Relaxed structures: Ni3AuZn2

Films of Ni3AuZn2 with (110) faces were cut to different thicknesses. Each has the bulk's composition, and bare surfaces. Indices refer to the conventional cell of the ordered crystal (P4/mmm). The in-plane lattice was held at the bulk's, and all atoms relaxed.

Ni3AuZn2 (P4/mmm), relaxed in PBEsol (VASP):
{"group": "P4/mmm", "cell": {"a": 2.801, "c": 9.336}, "sites": [["Au", "1d", 0.5, 0.5, 0.5], ["Ni", "1a", 0, 0, 0], ["Ni", "2g", 0, 0, 0.3112], ["Zn", "2h", 0.5, 0.5, 0.1583]]}

The (110) surface of Ni3AuZn2 (P4/mmm), 4.0 Å film, relaxed in r2SCAN (VASP):
12
Lattice="9.2285 0 0 0 4.012 0 0 0 14.9761" pbc="T T F"
Zn 1.413 0 6.206
Zn 7.815 0 6.206
Au 4.614 0 6.432
Ni 0 2.006 6.718
Ni 2.749 2.006 6.762
Ni 6.479 2.006 6.762
Ni 2.749 0 8.214
Ni 6.479 0 8.214
Ni 0 0 8.258
Au 4.614 2.006 8.544
Zn 1.413 2.006 8.77
Zn 7.815 2.006 8.77

The (110) surface of Ni3AuZn2 (P4/mmm), 4.0 Å film, relaxed in PBEsol (VASP):
12
Lattice="9.3361 0 0 0 3.9617 0 0 0 14.9761" pbc="T T F"
Zn 1.44 0 6.226
Zn 7.896 0 6.226
Au 4.668 0 6.455
Ni 0 1.981 6.732
Ni 2.805 1.981 6.754
Ni 6.532 1.981 6.754
Ni 0 0 8.244
Ni 2.805 0 8.222
Ni 6.532 0 8.222
Au 4.668 1.981 8.521
Zn 1.44 1.981 8.75
Zn 7.896 1.981 8.75

The (110) surface of Ni3AuZn2 (P4/mmm), 5.9 Å film, relaxed in r2SCAN (VASP):
18
Lattice="9.2285 0 0 0 4.012 0 0 0 16.9521" pbc="T T F"
Zn 1.464 0 6.388
Au 4.614 0 6.412
Zn 7.764 0 6.388
Ni 0 2.006 6.552
Ni 2.841 2.006 6.592
Ni 6.387 2.006 6.592
Ni 0 0 8.476
Ni 2.849 0 8.476
Ni 6.38 0 8.476
Zn 1.427 2.006 8.476
Au 4.614 2.006 8.476
Zn 7.801 2.006 8.476
Ni 0 2.006 10.4
Ni 2.841 2.006 10.361
Ni 6.387 2.006 10.361
Au 4.614 0 10.54
Zn 1.464 0 10.564
Zn 7.764 0 10.564

The (110) surface of Ni3AuZn2 (P4/mmm), 5.9 Å film, relaxed in PBEsol (VASP):
18
Lattice="9.3361 0 0 0 3.9617 0 0 0 16.9521" pbc="T T F"
Zn 1.487 0 6.408
Au 4.668 0 6.447
Zn 7.849 0 6.408
Ni 0 1.981 6.581
Ni 2.897 1.981 6.619
Ni 6.439 1.981 6.619
Ni 0 0 8.476
Ni 2.902 0 8.476
Ni 6.434 0 8.476
Zn 1.451 1.981 8.476
Au 4.668 1.981 8.476
Zn 7.885 1.981 8.476
Ni 2.897 1.981 10.333
Ni 6.439 1.981 10.333
Ni 0 1.981 10.371
Zn 1.487 0 10.544
Au 4.668 0 10.505
Zn 7.849 0 10.544

The (110) surface of Ni3AuZn2 (P4/mmm), 7.9 Å film, relaxed in r2SCAN (VASP):
24
Lattice="9.2285 0 0 0 4.012 0 0 0 18.9282" pbc="T T F"
Zn 1.45 0 6.259
Zn 7.779 0 6.259
Au 4.614 0 6.372
Ni 0 2.006 6.616
Ni 2.804 2.006 6.642
Ni 6.425 2.006 6.642
Ni 0 0 8.313
Ni 2.843 0 8.318
Ni 6.386 0 8.318
Au 4.614 2.006 8.489
Zn 1.439 2.006 8.591
Zn 7.79 2.006 8.591
Zn 1.439 0 10.337
Zn 7.79 0 10.337
Au 4.614 0 10.439
Ni 0 2.006 10.615
Ni 2.843 2.006 10.611
Ni 6.386 2.006 10.611
Ni 0 0 12.312
Ni 2.804 0 12.286
Ni 6.425 0 12.286
Au 4.614 2.006 12.557
Zn 1.45 2.006 12.669
Zn 7.779 2.006 12.669

The (110) surface of Ni3AuZn2 (P4/mmm), 7.9 Å film, relaxed in PBEsol (VASP):
24
Lattice="9.3361 0 0 0 3.9617 0 0 0 18.9282" pbc="T T F"
Zn 1.48 0 6.311
Zn 7.856 0 6.311
Au 4.668 0 6.424
Ni 0 1.981 6.645
Ni 2.863 1.981 6.672
Ni 6.473 1.981 6.672
Ni 0 0 8.333
Ni 2.897 0 8.357
Ni 6.44 0 8.357
Au 4.668 1.981 8.496
Zn 1.458 1.981 8.588
Zn 7.878 1.981 8.588
Zn 1.458 0 10.34
Zn 7.878 0 10.34
Au 4.668 0 10.433
Ni 0 1.981 10.595
Ni 2.897 1.981 10.571
Ni 6.44 1.981 10.571
Ni 0 0 12.283
Ni 2.863 0 12.256
Ni 6.473 0 12.256
Au 4.668 1.981 12.504
Zn 1.48 1.981 12.617
Zn 7.856 1.981 12.617
